Monoclinic Ti3VO8 from first principles

The starting structure is that of TiO2 (Pnma), with 1/4 of the Ti replaced by V in one ordered arrangement.

Method
PBEsol: plane-wave DFT (VASP), gave the structure
HSE06: hybrid DFT (VASP), at the PBEsol geometry
PET-OMat-S: machine-learned potential, relaxed for itself

Computing times, on virtual CPUs of a shared Intel Xeon server
Method | k-points | One run
PBEsol (VASP) | 6×9×4 | not given
r2SCAN (VASP) | 6×9×4 | not given
MS1 (VASP) | 6×9×4 | not given
HSE06 (VASP) | 3×5×2 | not given
PET-OMat-S | n/a | under 1 s on 1 CPU
PBEsol+DMFT (w2dynamics) | 10×6×4 | 16 min on 16 CPUs
One run is the wall time to compute the 12-atom cell from scratch, at fixed geometry with those k-points, plus any analysis of its bands, orbitals and charges, which differs between methods. DMFT's k-points and times are for primitive cells, which can have fewer atoms, and one run covers its bands and all the iterations of its loop.

The spins were started parallel, and another order may lie lower.

Structure
data_Ti3VO8
_symmetry_space_group_name_H-M 'Pm'
_symmetry_Int_Tables_number 6
_cell_length_a 5.898
_cell_length_b 3.711
_cell_length_c 8.944
_cell_angle_alpha 90
_cell_angle_beta 90.89
_cell_angle_gamma 90
loop_
_atom_site_label
_atom_site_fract_x
_atom_site_fract_y
_atom_site_fract_z
O1 0.4489 0.5 0.0789
O2 0.7473 0 0.2399
O3 0.2522 0.5 0.7577
O4 0.5495 0 0.9171
O5 0.9653 0.5 0.4234
O6 0.2501 0 0.2634
O7 0.756 0.5 0.7328
O8 0.0352 0 0.5853
Ti1 0.4905 0 0.1348
Ti2 0.5065 0.5 0.8627
Ti3 0.9958 0 0.3671
V1 0.0026 0.5 0.637

Stability
At 0 K, PET-OMat-S finds no imaginary vibration in a supercell of 48 atoms.

Properties
Band gap (eV): PBEsol gives 0.13, HSE06 gives 2.65
Formation energy (eV/atom): PBEsol gives −2.921
Spin moment per atom (μB): PBEsol gives 0.08, HSE06 gives 0.08
Volume per atom (Å³): PBEsol gives 16.31, PET-OMat-S gives 16.91
Bulk modulus (GPa): PET-OMat-S gives 79

The PBEsol gap is so narrow that the bands may be crossed or inverted. Dynamical mean-field theory (PBEsol+DMFT in w2dynamics; U = 5.8 eV and J = 0.64 eV on V d; a static U of 8 eV on O p) describes the paramagnet at 600 K. Such results depend on U and J, and a gap is typically 0.6 eV off. The paramagnet is an insulator, whose states are 80% V d just below the gap and 42% just above. It has a gap of about 0.6 eV and unscreened d moments of up to 0.9 μB.